Relaxed structures: Ti2Co3Al

In Ti2Co3Al, every Ti atom was replaced by Nb, Mo or Ta. Each began in the structure of Ti2Co3Al, and the atoms and the lattice relaxed within its symmetry.

Ti2Co3Al (Cmmm), spin-polarized, relaxed in PBEsol (VASP):
{"group": "Cmmm", "cell": {"a": 4.095, "b": 12.31, "c": 2.916}, "sites": [["Al", "2a", 0, 0, 0], ["Co", "2c", 0, 0.5, 0.5], ["Co", "4j", 0, 0.1699, 0.5], ["Ti", "4i", 0, 0.3371, 0]]}

Nb2Co3Al (Cmmm), relaxed in PBEsol (VASP):
{"group": "Cmmm", "cell": {"a": 4.233, "b": 13.158, "c": 2.785}, "sites": [["Al", "2a", 0, 0, 0], ["Co", "2c", 0, 0.5, 0.5], ["Co", "4j", 0, 0.1491, 0.5], ["Nb", "4i", 0, 0.33, 0]]}

Mo2Co3Al (Cmmm), relaxed in PBEsol (VASP):
{"group": "Cmmm", "cell": {"a": 4.181, "b": 12.932, "c": 2.698}, "sites": [["Al", "2a", 0, 0, 0], ["Co", "2c", 0, 0.5, 0.5], ["Co", "4j", 0, 0.1468, 0.5], ["Mo", "4i", 0, 0.3199, 0]]}

Ta2Co3Al (Cmmm), unstable to distortion according to a learned potential, relaxed in PBEsol (VASP):
{"group": "Cmmm", "cell": {"a": 4.233, "b": 13.091, "c": 2.808}, "sites": [["Al", "2a", 0, 0, 0], ["Co", "2c", 0, 0.5, 0.5], ["Co", "4j", 0, 0.1503, 0.5], ["Ta", "4i", 0, 0.331, 0]]}

Mo2Co3Al (Cmmm), held on the lattice of Ti2Co3Al, relaxed in r2SCAN (VASP):
{"group": "Cmmm", "cell": {"a": 4.148, "b": 12.437, "c": 2.951}, "sites": [["Al", "2a", 0, 0, 0], ["Co", "2c", 0, 0.5, 0.5], ["Co", "4j", 0, 0.1468, 0.5], ["Mo", "4i", 0, 0.321, 0]]}

Mo2Co3Al (Cmmm), held on the lattice of Ti2Co3Al, relaxed in PBEsol (VASP):
{"group": "Cmmm", "cell": {"a": 4.095, "b": 12.31, "c": 2.916}, "sites": [["Al", "2a", 0, 0, 0], ["Co", "2c", 0, 0.5, 0.5], ["Co", "4j", 0, 0.1473, 0.5], ["Mo", "4i", 0, 0.3212, 0]]}
